Crystal record: TiZrTaV (Pmm2)

TiZrTaV was built from ScZrTaV (Pmm2; itself made from HfZr by substitution) by replacing Sc by Ti.

VASP relaxed the cell in PBEsol, with PBE PAW potentials (Ti_sv, V_sv, Zr_sv, Ta_pv), a 500 eV cutoff, Gaussian smearing of 0.1 eV. A copy was also relaxed with the machine-learned potential MACE-MPA-0.

Computing times, on virtual CPUs of a shared server
Method | k-points | One run
PBEsol (VASP) | 10×8×7 | 3.5 min on 1 CPU
MACE-MPA-0 | n/a | under 1 s on 1 CPU
One run is the wall time to compute the 4-atom cell from scratch, at fixed geometry with those k-points, plus any analysis of its bands, orbitals and charges, which differs between methods.

The density of states is a broadened average over interpolated bands, and can be 20% or more from the value at the Fermi level itself. The Fermi velocity is from interpolated bands, which at times puts it 10 to 20% too low.

The crystal is orthorhombic (Pmm2). Its primitive cell in POSCAR format:
TiZrTaV
1.0
-3.2885 0 0
0 -4.4351 0
0 0 4.7052
Ti V Zr Ta
1 1 1 1
Direct
0.5 0.5 0.1279
0.5 0 0.5453
0 0 0.0606
0 0.5 0.5996

At 0 K, MACE-MPA-0 finds a vibration that is very soft or unstable. In PBEsol it is unstable against its elements.

Method | Formation energy (eV/atom) | Volume per atom (Å³) | Density of states at E_F (states/eV per atom) | Mean Fermi velocity (10⁵ m/s)
PBEsol | 0.143 | 17.16 | 1.48 | 3.0
MACE-MPA-0 | 0.153 | 17.84 | n/a | n/a

It has no band gap in PBEsol, and the states at the Fermi level are mainly V d and Ti d.